Relaxed structures from a DFT study of B on P's site in GaP (F-43m)

They can include metastable forms and reference structures, such as a clean host or a free molecule. Learned potentials proposed many of the starting structures, and made any amorphous part.

A periodic cell (BGa27P26, charge -1, net moment 1 μB), relaxed in DD-RSH-CAM:
54
Lattice="-8.178 0 8.178 0 8.178 8.178 -8.178 8.178 0" pbc="T T T"
Ga -8.185 5.467 2.734
Ga -10.875 8.175 2.718
P -9.491 9.558 4.042
P -4.087 4.09 4.087
P -6.793 6.829 4.066
Ga -2.725 2.732 5.449
Ga -5.463 5.459 5.449
Ga -8.17 8.173 5.427
Ga -8.187 2.721 5.48
Ga -10.9 5.447 5.453
Ga -13.632 8.173 5.476
P -6.801 4.075 6.836
P -9.543 6.829 6.81
P -4.08 6.811 6.806
P -6.81 9.541 6.806
P -9.539 12.266 6.814
P -12.311 9.558 6.861
Ga -10.87 2.721 8.167
Ga -13.617 5.467 8.168
Ga -8.186 5.45 8.167
Ga -10.927 8.174 8.183
Ga -5.445 8.178 8.172
Ga -8.173 10.901 8.179
Ga -10.902 13.636 8.187
Ga -16.199 8.314 8.324
Ga -13.804 10.831 8.35
P -6.812 6.814 9.541
B -14.993 9.496 9.538
P -9.547 9.541 9.542
P -4.079 9.541 9.539
P -12.288 12.252 9.531
P -6.812 12.275 9.539
P -9.516 15.006 9.518
P -9.513 4.073 9.553
P -12.288 6.831 9.561
Ga -16.174 10.831 10.732
Ga -13.784 8.318 10.753
Ga -10.903 5.458 10.889
Ga -8.18 8.178 10.908
Ga -10.93 10.9 10.916
Ga -5.453 10.902 10.9
Ga -13.614 13.632 10.915
P -12.294 9.503 12.237
P -14.998 12.255 12.246
P -9.547 6.811 12.272
P -6.813 9.54 12.275
P -9.539 12.255 12.269
P -12.254 15.008 12.274
Ga -10.902 8.208 13.628
Ga -13.614 10.901 13.602
Ga -16.344 13.636 13.628
P -9.509 9.5 15.021
P -12.26 12.254 14.993
P -15.011 15.003 15.012

A periodic cell (BGa27P26, charge -2), relaxed in DD-RSH-CAM:
54
Lattice="-8.178 0 8.178 0 8.178 8.178 -8.178 8.178 0" pbc="T T T"
Ga -8.187 5.487 2.739
Ga -10.871 8.165 2.735
P -4.088 4.099 4.087
P -6.781 6.847 4.059
P -9.522 9.57 4.07
Ga -5.473 5.464 5.447
Ga -8.187 8.166 5.418
Ga -10.902 10.899 5.45
Ga -8.18 2.732 5.498
Ga -13.617 8.165 5.484
P -6.766 4.065 6.842
P -9.53 6.807 6.821
P -4.085 6.822 6.809
P -6.814 9.541 6.795
P -12.28 9.57 6.832
P -9.537 12.276 6.816
Ga -10.858 2.732 8.171
Ga -8.179 5.408 8.174
Ga -13.615 5.486 8.164
Ga -10.931 8.165 8.166
Ga -5.451 8.184 8.178
Ga -8.173 10.905 8.178
Ga -10.901 13.642 8.195
Ga -13.78 10.738 8.335
Ga -16.175 8.35 8.357
P -6.811 6.798 9.54
P -9.556 9.542 9.539
P -4.068 9.542 9.543
B -14.994 9.576 9.536
P -12.287 12.245 9.498
P -6.813 12.288 9.54
P -9.511 15.021 9.51
P -9.513 4.064 9.586
P -12.293 6.846 9.57
Ga -13.81 8.357 10.718
Ga -16.198 10.738 10.747
Ga -10.905 5.464 10.88
Ga -8.173 8.183 10.902
Ga -10.943 10.912 10.911
Ga -5.452 10.906 10.901
Ga -13.622 13.589 10.908
P -12.298 9.5 12.232
P -15.033 12.244 12.241
P -9.542 6.822 12.268
P -6.809 9.542 12.286
P -9.53 12.251 12.264
P -12.268 14.985 12.264
Ga -10.903 8.216 13.628
Ga -13.62 10.912 13.586
Ga -16.334 13.641 13.63
Ga -10.899 13.618 13.631
P -9.505 9.497 15.027
P -12.268 12.251 14.998
P -15.022 15.021 15.02

A periodic cell (BGa27P26), relaxed in DD-RSH-CAM:
54
Lattice="-8.178 0 8.178 0 8.178 8.178 -8.178 8.178 0" pbc="T T T"
Ga -8.165 5.496 2.724
P -4.089 4.092 4.085
P -6.781 6.851 4.067
P -9.533 9.512 4.085
Ga -8.183 2.741 5.444
Ga -2.724 2.751 5.451
Ga -10.9 5.45 5.452
Ga -5.456 5.458 5.45
Ga -8.166 8.159 5.457
Ga -2.723 8.175 5.452
P -6.795 4.05 6.833
P -9.529 6.796 6.824
P -4.089 6.81 6.816
P -12.269 9.513 6.82
P -6.81 9.541 6.814
P -9.532 12.268 6.821
Ga -10.907 2.74 8.17
Ga -8.173 5.418 8.18
Ga -13.631 5.496 8.188
Ga -2.721 5.463 8.176
Ga -10.896 8.161 8.187
Ga -5.455 8.175 8.182
Ga -13.73 10.768 8.25
Ga -8.164 10.906 8.187
Ga -8.09 0.214 8.252
P -6.814 6.797 9.539
P -9.536 9.542 9.541
P -4.088 9.542 9.539
P -12.291 12.219 9.524
P -6.812 12.287 9.542
P -9.506 15.039 9.518
P -9.517 4.047 9.558
P -12.287 6.853 9.57
B -14.97 9.505 9.563
Ga -13.716 8.368 10.823
Ga -16.275 10.766 10.807
Ga -10.903 5.459 10.898
Ga -8.17 8.176 10.898
Ga -10.9 10.911 10.912
Ga -5.456 10.908 10.896
Ga -13.635 13.596 10.897
Ga -10.91 16.342 10.898
P -15.008 12.219 12.242
P -9.536 6.81 12.264
P -12.256 9.539 12.273
P -6.813 9.542 12.265
P -9.53 12.288 12.252
P -12.274 14.968 12.255
Ga -8.174 5.462 13.63
Ga -13.617 10.911 13.63
Ga -13.63 16.341 13.619
P -9.548 9.55 14.982
P -12.278 12.288 15.003
P -15.012 15.037 15.021
